Crystal record: FeZnSb4 (P21/c)

The starting structure is that of ZnAs2 (P21/c), with the Zn on one of its sites replaced by Fe, and As replaced by Sb.

VASP relaxed the atoms and the lattice in PBE, with PBE PAW potentials (Fe_pv, Zn, Sb), a 520 eV cutoff, Gaussian smearing of 0.1 eV and 3×3×3 k-points along the computed cell's own vectors. The spins are collinear and spin–orbit coupling is left out, so no moment has an orbital part. An atom's moment is the part within a sphere round it, so the atoms' moments needn't add up to the cell's. In a test, such moments on V to Ni lay typically 0.2 to 0.4 μB from measured ordered moments. In a test, a search of spin orders like the one below ended with antiparallel spins for three in four known antiferromagnets, and with parallel ones for seven in eight ferromagnets.

Computing times, on virtual CPUs of a shared Intel Xeon server
Method | k-points | Work | Runs | Total CPU time
PBE (VASP) | 3×3×3 | 1 cell of 24 atoms, relaxed | 8 | 6.2 h
A total includes any relaxation, mostly from another method's geometry, and further runs for band edges, spin states, other properties or references, whose cells and meshes can differ.

The PBE formation energy is against the pure elements, each relaxed by the same method, and has no fitted corrections. In a test on known compounds, such values lay typically 0.05 eV per atom from measured enthalpies, and over 0.18 in one case of ten.

Net spin moment of the 24-atom cell: PBE gives 0.00 μB
Formation energy: PBE gives 0.205 eV/atom
Volume: PBE gives 30.90 Å³ per atom

In PBE the state given has antiparallel spins that cancel, and no gap or one of under 0.1 eV. Its spins started with sizes of 3 μB on Fe. The crystal was first relaxed from a start with parallel spins, and two other patterns of signs were then tried at that geometry. The lower lay 55 meV per atom of Fe below the first state, so it was relaxed in its turn and is the one given. The first had parallel spins, with a net moment of 11.39 μB for this cell. An order that wasn't tried may lie lower. The relaxation kept the symmetry of the atoms and their starting spins. Any distortions of under 0.02 Å were then averaged out.

As the formation energy is positive, the crystal is unstable against its elements in this method.

The crystal is monoclinic (P21/c). Its 24-atom cell in JSON:
{"lattice_angstrom": [[10.1136, 0.0, -0.0236], [0.0, 8.5711, 0.0], [-1.9177, 0.0, 8.5601]], "species": ["Fe", "Fe", "Fe", "Fe", "Zn", "Zn", "Zn", "Zn", "Sb", "Sb", "Sb", "Sb", "Sb", "Sb", "Sb", "Sb", "Sb", "Sb", "Sb", "Sb", "Sb", "Sb", "Sb", "Sb"], "fractional": [[0.391, 0.0983, 0.2211], [0.609, 0.5983, 0.2789], [0.609, 0.9017, 0.7789], [0.391, 0.4017, 0.7211], [0.0962, 0.7545, 0.3986], [0.9038, 0.2545, 0.1014], [0.9038, 0.2455, 0.6014], [0.0962, 0.7455, 0.8986], [0.4113, 0.4045, 0.2288], [0.5887, 0.9045, 0.2712], [0.5887, 0.5955, 0.7712], [0.4113, 0.0955, 0.7288], [0.2504, 0.0096, 0.4184], [0.7496, 0.5096, 0.0816], [0.7496, 0.9904, 0.5816], [0.2504, 0.4904, 0.9184], [0.2483, 0.4951, 0.4537], [0.7517, 0.9951, 0.0463], [0.7517, 0.5049, 0.5463], [0.2483, 0.0049, 0.9537], [0.0508, 0.2512, 0.3888], [0.9492, 0.7512, 0.1112], [0.9492, 0.7488, 0.6112], [0.0508, 0.2488, 0.8888]]}

Spin moments in μB, in the same order of atoms:
PBE: 2.75 −2.75 2.75 −2.75 0.00 0.00 0.00 0.00 −0.01 0.01 −0.01 0.01 −0.02 0.02 −0.02 0.02 0.02 −0.02 0.02 −0.02 0.00 0.00 0.00 0.00